Relaxed structures from a DFT study of Y on Pb's site in PbZrO3 (Pbam)

They can include metastable forms and reference structures, such as a clean host or a free molecule. Learned potentials proposed many of the starting structures, and made any amorphous part.

A periodic cell (O48Pb15YZr16, charge +1), relaxed in r2SCAN:
80
Lattice="-5.9157 0 8.2202 5.9157 0 8.2202 0 11.8259 0" pbc="T T T"
O 0.387 2.642 1.603
O -0.148 8.974 1.781
Zr 1.421 4.38 1.998
Zr -1.404 7.375 2.032
O -0.094 5.779 2.178
O -0.054 11.788 2.501
Pb -1.749 4.482 3.957
Pb 1.158 1.387 4.065
O -1.359 1.857 4.112
O 1.59 4.066 4.077
O -1.608 7.713 4.102
O 1.322 10.012 4.1
Pb -1.133 10.328 4.136
Pb 1.792 7.317 4.164
O -0.008 0.016 5.813
O -2.875 5.816 5.835
O 2.988 5.897 5.777
O 0.109 6.006 6.026
O 2.978 11.785 6.013
Zr 4.348 1.456 6.116
Zr 1.419 4.426 6.141
Zr -1.538 1.47 6.155
Zr -1.412 7.358 6.16
Zr -4.399 10.333 6.167
Zr 1.537 10.332 6.158
O -2.999 0.028 6.293
O 0.054 2.914 6.44
O 3.084 3.053 6.388
O -3.154 8.725 6.407
O 2.746 8.694 6.382
O -0.214 9.032 6.363
O -3.06 2.811 6.717
Y -4.747 1.391 7.828
Pb 4.21 4.375 8.134
O -1.139 1.132 8.231
O 4.755 1.105 8.188
Pb 1.207 1.514 8.185
Pb -1.752 4.377 8.178
O 1.779 4.77 8.213
O -4.116 4.861 8.221
O -1.75 7.071 8.224
O 4.126 7.061 8.214
Pb -4.153 7.395 8.234
Pb 1.748 7.4 8.204
Pb -1.227 10.297 8.201
Pb 4.665 10.325 8.216
O 1.19 10.651 8.217
O -4.794 10.87 8.239
O -3.092 8.809 10.007
O 0.277 2.764 10.071
O -2.676 3.162 10.051
O 3.273 3.168 10.077
O 2.788 8.734 10.095
O -0.19 9.019 10.146
Zr 4.445 1.464 10.224
Zr -1.528 1.458 10.255
Zr 1.444 4.443 10.261
Zr -1.429 7.359 10.271
Zr -4.396 10.358 10.258
Zr 1.563 10.369 10.251
O -3.042 0.094 10.353
O 2.933 0.068 10.356
O -0.02 5.871 10.429
O -2.995 5.946 10.645
O -0.01 11.81 10.61
O 2.928 5.941 10.662
Pb 1.174 1.458 12.188
Pb -1.817 4.432 12.242
Pb -1.138 10.242 12.2
O -1.304 1.816 12.318
O 1.648 4.046 12.343
Pb 1.85 7.397 12.289
O -1.618 7.771 12.334
O 1.335 10.087 12.35
O 0.164 0.207 14.188
O 0.048 5.951 14.267
Zr 1.427 4.452 14.368
Zr -1.412 7.373 14.378
O -0.211 9.067 14.635
O 0.106 2.898 14.744

A periodic cell (O48Pb15YZr16, charge -1), relaxed in r2SCAN:
80
Lattice="-5.9157 0 8.2202 5.9157 0 8.2202 0 11.8259 0" pbc="T T T"
O -0.186 9.029 1.727
O 0.188 2.766 1.898
Zr -1.422 7.411 2.013
Zr 1.397 4.507 2.064
O -0.045 5.87 2.209
O 0.008 11.823 2.447
Pb 1.147 1.446 3.996
Pb -1.779 4.598 4.004
O -1.352 1.828 4.138
O 1.633 4.082 4.097
O -1.574 7.512 4.065
Pb 1.771 7.659 4.147
O 1.324 10.015 4.064
Pb -1.12 10.358 4.159
O 0.08 0.029 5.768
O 3.027 5.796 5.915
O -2.805 5.669 5.991
O -3.173 8.63 6.025
O -2.831 11.673 5.992
Zr 4.358 1.505 6.135
Zr 1.394 4.451 6.136
O 0.07 5.98 6.121
Zr -1.445 7.365 6.145
O 3.038 11.757 6.104
Zr -1.526 1.422 6.187
O 2.733 8.659 6.226
O -0.216 9.037 6.229
Zr 1.544 10.369 6.158
Zr -4.369 10.389 6.33
O 3.047 3.02 6.408
O 0.059 2.895 6.504
O -3.001 2.744 6.668
O -1.13 0.987 8.217
O 4.772 1.293 8.218
Pb 1.187 1.572 8.218
Y -4.731 1.904 8.22
Pb -1.846 4.273 8.236
O -4.442 4.359 8.217
Pb 4.079 4.456 8.225
O 1.744 4.778 8.216
O 4.046 7.052 8.218
Pb 1.653 7.328 8.238
O -1.675 7.501 8.215
Pb -4.204 7.874 8.218
Pb -1.284 10.131 8.218
O 1.257 10.509 8.216
Pb 4.681 10.582 8.222
O -4.793 11.403 8.216
O -3.007 2.733 9.757
O 0.037 2.914 9.915
O 3.031 3.006 10.021
Zr -4.368 10.389 10.11
O 2.723 8.649 10.194
O -0.221 9.043 10.198
Zr -1.525 1.417 10.254
Zr 4.357 1.503 10.3
Zr 1.391 4.448 10.3
O 0.089 5.997 10.293
Zr -1.448 7.365 10.29
Zr 1.542 10.37 10.277
O 3.049 11.745 10.329
O -2.786 5.647 10.416
O -3.176 8.621 10.409
O -2.819 11.66 10.436
O 3.035 5.787 10.513
O 0.089 0.039 10.663
O -1.355 1.828 12.297
O 1.625 4.079 12.336
Pb 1.77 7.657 12.301
Pb -1.12 10.354 12.283
Pb -1.772 4.599 12.446
O -1.57 7.495 12.366
O 1.324 10.013 12.367
Pb 1.16 1.442 12.458
O 0.003 11.817 13.982
O -0.058 5.857 14.231
Zr 1.399 4.508 14.375
Zr -1.425 7.41 14.425
O 0.198 2.754 14.534
O -0.18 9.024 14.702

A periodic cell (O48Pb15YZr16, atomic moments summing to 0.6 μB), relaxed in r2SCAN:
80
Lattice="-5.9157 0 8.2202 5.9157 0 8.2202 0 11.8259 0" pbc="T T T"
O -0.17 9.015 1.706
O 0.19 2.775 1.881
Zr -1.427 7.415 2.019
Zr 1.388 4.501 2.075
O -0.015 5.912 2.212
O 0.02 11.819 2.462
Pb 1.141 1.465 4.031
Pb -1.79 4.588 4.027
O -1.356 1.839 4.13
O 1.649 4.074 4.103
O -1.621 7.565 4.078
Pb 1.79 7.617 4.149
O 1.34 10.003 4.079
Pb -1.163 10.389 4.192
O 0.062 0.017 5.768
O 3.033 5.8 5.908
O -2.815 5.672 5.988
O -2.829 11.674 5.956
Zr 4.368 1.497 6.149
Zr 1.392 4.459 6.148
O 0.077 5.997 6.054
O -3.193 8.645 6.126
O 3.037 11.76 6.102
Zr -1.529 1.434 6.182
Zr -1.44 7.369 6.161
Zr 1.55 10.379 6.154
O 2.717 8.659 6.271
O -0.225 9.04 6.268
Zr -4.386 10.387 6.252
O 3.048 3.012 6.431
O 0.063 2.89 6.482
O -3.018 2.737 6.677
O -1.147 0.982 8.218
O 4.818 1.255 8.217
Pb 1.196 1.594 8.217
Y -4.723 1.884 8.218
Pb -1.861 4.32 8.234
O -4.4 4.396 8.218
Pb 4.08 4.458 8.219
O 1.731 4.783 8.216
O 4.072 7.062 8.217
O -1.725 7.377 8.216
Pb 1.689 7.373 8.225
Pb -4.21 7.722 8.218
Pb -1.22 10.221 8.217
O 1.191 10.539 8.216
Pb 4.714 10.521 8.221
O -4.729 11.269 8.216
O -3.021 2.73 9.75
O 0.047 2.904 9.942
O 3.034 2.999 9.996
O 2.713 8.657 10.158
O -0.227 9.041 10.165
Zr -4.385 10.385 10.183
Zr -1.527 1.429 10.257
Zr 4.366 1.498 10.286
Zr 1.395 4.457 10.288
Zr -1.438 7.368 10.274
O -3.193 8.638 10.312
Zr 1.548 10.379 10.279
O 3.043 11.753 10.328
O -2.8 5.652 10.423
O 0.089 6.005 10.367
O 3.039 5.795 10.529
O -2.827 11.669 10.481
O 0.066 0.022 10.665
Pb -1.16 10.386 12.242
O -1.355 1.844 12.304
O 1.642 4.069 12.331
Pb 1.792 7.617 12.292
Pb 1.144 1.465 12.417
Pb -1.786 4.584 12.419
O -1.617 7.551 12.355
O 1.344 10.003 12.353
O 0.013 11.814 13.968
O -0.026 5.899 14.231
Zr 1.393 4.5 14.363
Zr -1.427 7.414 14.417
O 0.196 2.768 14.552
O -0.166 9.012 14.727

A periodic cell (O48Pb15YZr16, charge +1), relaxed in r2SCAN:
80
Lattice="-5.9157 0 8.2202 5.9157 0 8.2202 0 11.8259 0" pbc="T T T"
O -0.151 8.986 1.788
O 0.326 2.67 1.98
Zr 1.448 4.415 2.073
Zr -1.408 7.353 2.06
O -0.039 5.831 2.245
O -0.03 0.002 2.567
Y 1.023 1.498 4.105
O -1.284 1.879 4.107
O 1.696 3.792 4.104
Pb -1.804 4.402 4.106
Pb 1.786 7.38 4.108
O -1.637 7.717 4.108
O 1.322 9.943 4.106
Pb -1.203 10.365 4.109
O -0.029 0.002 5.646
O 2.896 5.944 5.747
O 2.72 0.26 5.774
O -3.018 5.963 5.829
O -2.999 0.038 6.007
O -0.034 5.837 5.964
Zr 1.449 4.417 6.136
Zr 1.527 10.401 6.128
Zr -1.543 1.46 6.157
Zr 4.365 1.472 6.16
O 0.326 2.673 6.231
Zr -1.407 7.353 6.158
Zr -4.39 10.373 6.159
O -2.714 3.134 6.332
O 3.239 3.17 6.383
O -3.102 8.785 6.437
O 2.853 8.849 6.435
O -0.148 8.987 6.427
O -1.185 1.227 8.209
O 4.73 1.223 8.229
Pb -4.695 1.52 8.213
Pb 1.225 1.518 8.215
Pb -1.738 4.396 8.213
Pb 4.175 4.392 8.22
O -4.159 4.659 8.236
O 1.752 4.658 8.197
O -1.772 7.023 8.219
O 4.145 7.024 8.216
Pb -4.153 7.503 8.204
Pb 1.763 7.504 8.236
Pb -1.19 10.226 8.227
Pb 4.721 10.225 8.208
O -4.713 10.754 8.244
O 1.203 10.756 8.188
O -0.097 8.903 9.928
O 2.821 8.793 9.993
O -3.06 8.852 9.999
O 0.253 2.746 10.128
O 3.203 3.138 10.105
O -2.667 3.176 10.055
Zr -1.552 1.469 10.275
Zr 4.372 1.462 10.277
Zr 1.423 4.453 10.261
Zr -1.425 7.37 10.284
Zr -4.391 10.397 10.304
Zr 1.527 10.373 10.275
O 2.911 0.045 10.434
O -0.07 5.841 10.412
O 2.893 5.969 10.604
O -0.14 11.716 10.578
O -3.196 0.256 10.655
O -3.025 5.945 10.687
Pb 1.142 1.604 12.321
O -1.303 1.837 12.327
O 1.62 4.078 12.328
Pb -1.741 4.412 12.322
Pb 1.81 7.362 12.336
O -1.609 7.764 12.328
O 1.291 10 12.327
Pb -1.172 10.401 12.328
O -0.14 11.715 14.079
O -0.058 5.849 14.243
Zr 1.422 4.447 14.394
Zr -1.424 7.365 14.371
O 0.244 2.753 14.534
O -0.103 8.907 14.722

A periodic cell (O48Pb15YZr16, charge -1), relaxed in r2SCAN:
80
Lattice="-5.9157 0 8.2202 5.9157 0 8.2202 0 11.8259 0" pbc="T T T"
O 0.312 2.672 1.939
Zr -1.405 7.413 2.028
Zr 1.432 4.428 2.069
O 0.048 8.82 2.13
O -0.1 5.775 2.292
O -0.026 11.797 2.602
Pb -1.801 4.464 4.013
Y 1.032 1.507 4.064
O -1.291 1.872 4.096
O 1.688 3.794 4.101
Pb 1.707 7.471 4.066
O -1.701 7.684 4.122
O 1.679 9.986 4.133
Pb -1.278 10.352 4.158
O 2.428 0.658 5.606
O -0.064 11.792 5.641
O 2.915 5.916 5.737
O -2.998 5.933 5.848
O -0.008 5.846 5.971
O -2.908 11.803 5.979
Zr 4.289 1.389 6.133
Zr -1.533 1.475 6.146
Zr 1.462 4.407 6.147
Zr 1.654 10.541 6.09
Zr -1.39 7.344 6.155
Zr 4.433 7.316 6.171
Zr -4.364 10.377 6.168
O 0.257 2.725 6.27
O -0.124 8.984 6.347
O -2.798 3.064 6.389
O 3.266 3.191 6.389
O -3.105 8.75 6.446
O 2.79 8.729 6.549
Pb 4.38 10.334 7.871
Pb -4.727 1.532 8.118
O -1.193 1.196 8.204
O 4.705 1.244 8.213
Pb 4.208 4.34 8.217
Pb -1.758 4.367 8.22
O 1.761 4.645 8.202
O -4.181 4.676 8.242
O -1.767 7.026 8.22
O 4.197 6.957 8.226
Pb -4.106 7.518 8.237
Pb -1.129 10.232 8.151
O -4.628 10.685 8.224
O 1.262 10.759 8.156
Pb 1.197 1.543 8.273
Pb 1.71 7.513 8.252
O -3.024 8.859 9.942
O -0.061 8.889 9.886
O 2.81 8.742 9.979
O 0.191 2.818 10.071
O 3.193 3.115 10.121
O -2.669 3.178 10.062
Zr -1.561 1.426 10.279
Zr 4.369 1.432 10.267
Zr 1.403 4.462 10.268
Zr -1.436 7.401 10.297
Zr -4.424 10.389 10.261
Zr 1.498 10.367 10.312
O 2.938 0.014 10.389
O -0.082 5.862 10.422
O -0.024 11.812 10.53
O -3.208 0.277 10.595
O 2.907 5.94 10.642
O -3.07 5.992 10.635
Pb 1.127 1.52 12.346
O -1.277 1.83 12.32
O 1.59 4.097 12.327
Pb -1.759 4.342 12.335
O -1.696 7.794 12.329
O 1.547 10.015 12.317
Pb 1.824 7.381 12.352
Pb -1.347 10.278 12.617
O 0.091 0.077 14.046
O -0.044 5.885 14.229
Zr 1.41 4.443 14.377
O -0.224 9.04 14.443
O 0.167 2.818 14.56

A periodic cell (O48Pb15YZr16, atomic moments summing to 0.6 μB), relaxed in r2SCAN:
80
Lattice="-5.9157 0 8.2202 5.9157 0 8.2202 0 11.8259 0" pbc="T T T"
O 0.326 2.667 1.944
Zr -1.398 7.392 2.046
O 0 8.855 2.026
Zr 1.44 4.422 2.078
O -0.097 5.774 2.27
O -0.026 11.81 2.606
Pb -1.805 4.443 4.047
Y 1.06 1.467 4.101
O -1.272 1.889 4.11
O 1.695 3.786 4.105
Pb 1.744 7.442 4.086
O -1.682 7.696 4.117
O 1.547 9.972 4.123
Pb -1.254 10.381 4.111
O 2.552 0.483 5.593
O -0.052 11.794 5.649
O 2.899 5.937 5.742
O -3.01 5.951 5.849
O -2.958 0.005 5.952
O -0.023 5.844 5.963
Zr -1.539 1.467 6.145
Zr 1.458 4.419 6.136
Zr -1.391 7.357 6.148
Zr 1.599 10.466 6.113
Zr 4.317 1.425 6.154
Zr -4.385 10.377 6.178
O 0.299 2.692 6.265
O -2.767 3.091 6.363
O 3.255 3.183 6.382
O -3.107 8.778 6.431
O -0.113 8.986 6.384
O 2.817 8.781 6.494
Pb 4.486 10.332 7.988
O -1.189 1.207 8.203
O 4.722 1.243 8.234
Pb -4.709 1.531 8.181
Pb 1.21 1.551 8.233
Pb -1.754 4.388 8.208
Pb 4.192 4.377 8.224
O 1.759 4.644 8.196
O -4.178 4.668 8.24
O -1.771 7.035 8.208
O 4.172 6.993 8.217
Pb -4.126 7.509 8.225
Pb 1.755 7.503 8.245
Pb -1.165 10.234 8.204
O -4.709 10.72 8.222
O 1.216 10.763 8.184
O -3.02 8.877 9.941
O -0.087 8.904 9.939
O 2.833 8.793 9.969
O 0.228 2.775 10.088
O 3.207 3.134 10.126
O -2.666 3.184 10.052
Zr -1.562 1.449 10.279
Zr 4.386 1.459 10.287
Zr 1.412 4.458 10.264
Zr -1.435 7.371 10.282
Zr -4.42 10.379 10.283
Zr 1.53 10.376 10.276
O -0.089 5.838 10.399
O 2.945 0.021 10.451
O -3.213 0.28 10.597
O -3.07 5.989 10.638
O 2.886 5.962 10.621
O -0.105 11.742 10.575
Pb 1.116 1.558 12.346
O -1.3 1.862 12.32
O 1.592 4.097 12.328
Pb -1.75 4.375 12.328
O -1.649 7.776 12.314
O 1.336 10.006 12.316
Pb 1.818 7.341 12.361
Pb -1.161 10.312 12.388
O -0.035 0.001 14.023
O -0.049 5.876 14.231
Zr 1.412 4.445 14.386
Zr -1.453 7.351 14.374
O 0.189 2.793 14.547
O -0.193 9.002 14.544

A periodic cell (O48Pb15YZr16, charge +1), relaxed in r2SCAN:
80
Lattice="-5.9157 0 8.2202 5.9157 0 8.2202 0 11.8259 0" pbc="T T T"
O -0.159 8.98 1.77
O 0.318 2.668 1.976
Zr 1.431 4.428 2.064
Zr -1.43 7.359 2.054
O -0.065 5.825 2.229
O -0.062 11.823 2.543
Y 1.001 1.506 4.045
O -1.299 1.881 4.089
O 1.675 3.791 4.095
Pb -1.827 4.415 4.068
Pb 1.773 7.388 4.13
O -1.647 7.721 4.099
O 1.303 9.939 4.098
Pb -1.216 10.362 4.138
O -0.004 0.034 5.624
O 2.91 5.921 5.743
O 2.777 0.192 5.817
O -3.003 5.941 5.814
O -0.012 5.869 5.957
O -2.962 11.82 5.986
Zr -1.554 1.465 6.145
Zr 4.36 1.477 6.148
Zr 1.443 4.412 6.127
Zr 1.518 10.402 6.124
O 0.283 2.697 6.236
Zr -1.42 7.346 6.151
Zr -4.397 10.378 6.154
O -2.747 3.112 6.334
O 3.193 3.136 6.404
O -3.145 8.754 6.405
O 2.8 8.81 6.409
O -0.2 9.018 6.397
O -1.206 1.205 8.201
O 4.723 1.211 8.223
Pb -4.714 1.522 8.196
Pb 1.208 1.521 8.211
Pb -1.751 4.392 8.197
Pb 4.155 4.392 8.205
O -4.167 4.675 8.231
O 1.739 4.68 8.191
O -1.792 7.032 8.212
O 4.129 7.034 8.206
Pb -4.171 7.496 8.199
Pb 1.754 7.485 8.232
Pb -1.216 10.229 8.223
Pb 4.706 10.225 8.206
O -4.724 10.746 8.235
O 1.17 10.744 8.18
O -0.119 8.908 9.935
O -2.675 3.184 10.047
O 2.813 8.803 9.98
O -3.078 8.853 9.993
O 0.235 2.748 10.109
O 3.195 3.146 10.088
Zr -1.573 1.461 10.27
Zr 4.342 1.452 10.26
Zr 1.403 4.458 10.253
Zr -1.448 7.376 10.279
Zr -4.414 10.393 10.301
Zr 1.502 10.363 10.267
O 2.863 0.066 10.412
O -0.104 5.829 10.403
O 2.873 5.973 10.595
O -0.153 11.727 10.588
O -3.238 0.278 10.654
O -3.043 5.947 10.681
Pb 1.117 1.572 12.288
O -1.328 1.85 12.317
O 1.604 4.08 12.315
Pb -1.759 4.423 12.276
O -1.623 7.768 12.321
O 1.279 9.996 12.318
Pb 1.794 7.362 12.361
Pb -1.185 10.395 12.352
O -0.102 11.756 14.053
O -0.029 5.889 14.234
Zr 1.412 4.44 14.38
Zr -1.435 7.361 14.364
O 0.207 2.784 14.552
O -0.151 8.945 14.684

A periodic cell (O48Pb15YZr16, atomic moments summing to 0.6 μB), relaxed in r2SCAN:
80
Lattice="-5.9157 0 8.2202 5.9157 0 8.2202 0 11.8259 0" pbc="T T T"
O 0.312 2.684 1.965
Zr -1.378 7.369 2.034
O -0.048 8.891 2.033
Zr 1.463 4.406 2.079
O -0.03 5.806 2.26
O 0.048 0.023 2.605
Pb 1.776 7.451 4.04
O -1.284 1.858 4.12
O 1.714 3.787 4.109
Pb -1.79 4.438 4.086
O -1.66 7.679 4.114
O 1.456 9.961 4.123
Pb -1.132 10.299 4.078
Y 1.042 1.512 4.166
O 2.573 0.457 5.56
O 2.917 5.918 5.734
O -0.046 11.796 5.69
O -3 5.942 5.838
O -3.017 0.044 6.011
O -0.021 5.826 5.979
Zr 4.329 1.409 6.145
Zr 1.471 4.424 6.141
Zr -1.383 7.357 6.149
Zr 1.617 10.46 6.111
Zr -1.551 1.436 6.161
O 0.322 2.681 6.239
Zr -4.384 10.341 6.168
O -2.73 3.105 6.38
O 3.278 3.171 6.388
O -3.085 8.775 6.44
O -0.103 8.976 6.388
O 2.826 8.771 6.457
Pb 4.511 10.348 7.998
O -1.147 1.173 8.199
O 4.755 1.216 8.227
Pb -4.676 1.515 8.197
Pb 1.221 1.545 8.228
Pb -1.742 4.364 8.217
Pb 4.213 4.364 8.223
O -4.164 4.687 8.237
O 1.79 4.667 8.193
O -1.76 7.032 8.212
O 4.166 6.986 8.211
Pb -4.118 7.479 8.208
Pb 1.767 7.478 8.213
Pb -1.148 10.236 8.184
O -4.722 10.712 8.221
O 1.229 10.73 8.18
O 0.221 2.796 10.038
O -2.703 3.112 10.003
O 2.803 8.725 10.003
O -3.074 8.791 10
O -0.124 8.944 9.974
O 3.201 3.098 10.095
Zr 4.402 1.449 10.285
Zr -1.525 1.452 10.277
Zr 1.44 4.432 10.266
Zr -1.406 7.353 10.274
Zr -4.392 10.377 10.261
Zr 1.559 10.36 10.273
O -0.006 5.875 10.406
O 3.001 11.795 10.398
O -3.072 0.143 10.526
O -2.991 5.919 10.649
O 2.942 5.916 10.637
O -0.03 11.766 10.59
O -1.274 1.851 12.313
O 1.622 4.081 12.329
Pb 1.831 7.341 12.299
O -1.625 7.754 12.313
O 1.347 9.995 12.314
Pb -1.133 10.321 12.283
Pb 1.144 1.522 12.397
Pb -1.728 4.389 12.385
O -0.05 11.791 13.996
O -0.061 5.835 14.232
Zr 1.427 4.436 14.39
Zr -1.433 7.358 14.366
O 0.235 2.749 14.537
O -0.162 8.971 14.579

A periodic cell (O48Pb15YZr16, charge -1), relaxed in r2SCAN:
80
Lattice="-5.9157 0 8.2202 5.9157 0 8.2202 0 11.8259 0" pbc="T T T"
O -0.169 9.006 1.805
Zr -1.395 7.369 2.05
O 0.331 2.599 2.206
O 0.009 5.875 2.201
O -0.043 11.815 2.574
Pb -1.844 4.412 4.025
Y 1.022 1.559 4.123
O 1.737 3.875 4.078
Pb 1.779 7.36 4.092
O -1.61 7.736 4.079
O 1.313 9.941 4.109
Pb -1.202 10.387 4.114
O -1.391 1.835 4.15
O -0.033 0.009 5.639
O 2.717 0.259 5.811
O 2.919 5.942 5.774
O -2.953 5.957 5.793
O 0.052 5.941 5.88
O -2.967 0.002 6.052
Zr 4.379 1.478 6.136
O 0.35 2.644 6.136
Zr -1.376 7.391 6.118
Zr 1.524 10.412 6.116
Zr -1.558 1.464 6.192
Zr 1.414 4.429 6.154
Zr -4.385 10.359 6.186
O 3.251 3.203 6.319
Zr -4.463 4.454 6.297
O -3.128 8.739 6.334
O -2.811 3.068 6.444
O 2.833 8.848 6.441
O -0.157 9.039 6.397
O -1.097 1.136 8.203
O 4.692 1.365 8.227
Pb 1.237 1.525 8.22
Pb -4.717 1.664 8.228
Pb 4.228 4.408 8.225
Pb -1.846 4.568 8.181
O 1.661 4.615 8.198
O 4.159 7.101 8.217
O -1.658 7.215 8.208
Pb -4.053 7.343 8.202
Pb 4.753 10.21 8.202
O -4.712 10.673 8.245
O 1.196 10.768 8.187
O -5.144 4.001 8.251
Pb 1.772 7.529 8.254
Pb -1.188 10.219 8.259
O -2.754 3.113 9.921
O 2.807 8.797 9.993
O -0.075 8.93 9.958
O -3.039 8.848 10.089
Zr -1.557 1.472 10.25
O 0.268 2.719 10.219
O 3.214 3.165 10.161
Zr -4.44 4.411 10.187
Zr 4.382 1.475 10.297
Zr 1.387 4.458 10.255
Zr -1.398 7.394 10.322
Zr -4.379 10.383 10.294
Zr 1.524 10.392 10.293
O 2.926 0.043 10.387
O 0 5.918 10.476
O -3.166 0.211 10.58
O 2.917 5.959 10.587
O -0.158 11.698 10.56
O -2.988 5.964 10.662
Pb 1.167 1.697 12.346
O -1.427 1.8 12.284
O -1.573 7.774 12.35
O 1.279 10.027 12.331
Pb -1.175 10.422 12.33
O 1.668 4.122 12.36
Pb -1.797 4.367 12.42
Pb 1.809 7.36 12.37
O -0.159 11.704 14.106
O 0.233 2.701 14.273
O 0.003 5.902 14.299
Zr -1.415 7.38 14.38
O -0.132 8.937 14.689

A periodic cell (O96Pb31YZr32, charge -1), relaxed in r2SCAN:
160
Lattice="0 11.8259 -8.2202 0 -11.8259 -8.2202 -11.8314 0 -8.2202" pbc="T T T"
Zr -10.3 -1.424 -22.566
O -9.11 0.267 -22.312
Y -10.839 1.555 -20.561
O -10.275 -1.876 -20.542
O -10.145 3.806 -20.549
Pb -7.253 -1.555 -20.227
O -9.423 0.639 -19.098
O -5.793 0.102 -18.813
O -11.791 -5.89 -18.64
Zr -10.222 -1.299 -18.573
Zr -7.573 1.387 -18.552
Zr -10.396 -7.393 -18.488
Zr -10.361 4.418 -18.513
O -6.135 -2.773 -18.445
O -11.561 2.717 -18.428
O -11.65 -8.995 -18.279
O -9.077 -3.12 -18.198
O -5.78 2.873 -18.238
O -8.616 3.143 -18.192
Pb -7.454 -1.438 -16.818
Pb -4.777 1.527 -16.579
Pb -10.129 -4.335 -16.484
O -4.643 -1.22 -16.458
O -10.527 -1.04 -16.483
O -7.173 1.164 -16.465
O -10.108 4.679 -16.452
Pb -10.565 -10.306 -16.431
Pb -7.617 -7.477 -16.43
O -10.075 -7.138 -16.415
O -7.663 -4.812 -16.422
O -1.136 1.157 -16.415
Pb -10.577 1.583 -16.439
Pb -7.607 4.338 -16.447
O -7.681 7.055 -16.442
Pb -10.047 7.487 -16.388
O -5.714 2.82 -14.673
O -8.961 8.873 -14.717
O -8.588 -8.67 -14.611
O -9.072 -3.109 -14.617
O -3.072 -3.055 -14.64
O -11.599 2.792 -14.562
O -8.635 3.127 -14.571
O -2.717 3.143 -14.592
O -11.515 -9.148 -14.468
Zr -7.458 -10.384 -14.367
Zr -10.378 -7.398 -14.368
Zr -4.506 -7.363 -14.387
Zr -7.338 -4.409 -14.392
O -5.947 -2.965 -14.357
Zr -10.281 -1.45 -14.382
Zr -4.427 -1.477 -14.441
Zr -7.428 1.452 -14.393
Zr -1.56 1.47 -14.396
Zr -4.501 4.447 -14.387
Zr -10.406 4.475 -14.388
Zr -7.333 7.394 -14.368
O -5.999 -5.983 -14.196
O -2.94 -0.006 -14.152
O -8.903 0.054 -14.189
O -5.947 5.893 -14.209
O -8.932 5.986 -14.06
O -2.985 -5.866 -14.019
O -5.89 0.012 -13.978
O -2.986 5.972 -14.018
O -8.909 -5.936 -13.923
O -0.031 -0.006 -13.839
Pb -7.64 -7.381 -12.376
Pb -10.029 -4.423 -12.355
Pb -4.13 -4.382 -12.365
Pb -10.655 1.485 -12.389
Pb -7.721 4.38 -12.377
Pb -1.796 4.445 -12.365
Pb -4.771 -10.38 -12.329
O -7.171 -10.001 -12.331
O -4.282 -7.731 -12.336
Pb -1.816 -7.332 -12.347
O -7.615 -4.069 -12.312
O -1.619 -4.093 -12.325
O -10.47 -1.815 -12.331
O -4.49 -1.813 -12.308
Pb -7.042 -1.513 -12.346
Pb -1.343 -1.361 -12.324
Pb -4.724 1.419 -12.343
O -7.221 1.872 -12.337
O -1.329 1.874 -12.332
O -10.171 4.094 -12.33
O -4.296 4.097 -12.335
Pb -4.1 7.376 -12.287
O -7.614 7.774 -12.319
O -4.364 10.05 -12.342
Pb -10.05 7.408 -12.233
O -0.093 -0.031 -10.786
O -8.9 -5.921 -10.689
O -11.814 0.004 -10.654
O -5.894 0.015 -10.673
O -2.955 5.942 -10.674
O -2.919 -5.924 -10.621
O -8.863 5.915 -10.621
O -2.954 0.02 -10.471
O -0.004 5.854 -10.467
O -5.926 -5.903 -10.45
O -8.852 0.003 -10.436
O -5.875 5.938 -10.432
Zr -1.509 -10.337 -10.279
Zr -4.503 -7.367 -10.29
Zr -7.356 -4.457 -10.277
Zr -1.388 -4.412 -10.276
Zr -4.368 -1.458 -10.269
Zr -10.282 -1.442 -10.278
Zr -7.43 1.467 -10.284
Zr -1.544 1.493 -10.265
Zr -4.479 4.43 -10.279
Zr -1.383 7.359 -10.292
Zr -4.336 10.368 -10.28
Zr -7.343 7.322 -10.244
O -6.098 -2.824 -10.062
O -8.672 3.093 -10.064
O -2.803 -8.763 -10.024
O -9.059 -3.077 -9.976
O -3.082 -3.054 -9.985
O -0.094 -2.817 -10.008
O -5.731 2.841 -9.998
O -2.748 3.131 -10.046
O -3.121 8.712 -10.025
O -0.167 9.004 -10.001
Pb -1.765 -7.392 -8.274
O -4.129 -7.055 -8.221
O -1.72 -4.806 -8.22
Pb -4.15 -4.341 -8.18
Pb -7.101 -1.58 -8.21
Pb -1.172 -1.541 -8.231
O -4.724 -1.123 -8.24
O -10.638 -1.045 -8.201
O -7.141 1.149 -8.214
O -1.129 1.211 -8.242
Pb -1.744 4.432 -8.192
O -4.114 4.813 -8.221
O -1.755 7.036 -8.224
Pb -4.123 7.475 -8.213
Pb -1.212 10.291 -8.243
Pb -4.726 1.482 -8.149
O -3.053 -3.031 -6.496
O -5.981 -2.917 -6.5
O -0.12 -2.848 -6.498
O -5.731 2.846 -6.432
O -2.749 3.126 -6.404
O -0.107 8.996 -6.415
Zr -1.404 -4.441 -6.164
Zr -1.535 1.48 -6.17
Zr -1.4 7.414 -6.15
Zr -4.393 -1.467 -6.133
O -2.946 0.019 -6.1
O -0.029 -5.985 -5.959
O -0.062 5.862 -6.011
O -5.885 0.042 -5.884
O -0.014 -0.028 -5.81
O -1.6 -4.044 -4.117
Pb -1.196 -1.413 -4.086
O -1.338 1.807 -4.118
O -2.86 -0.046 -2.18
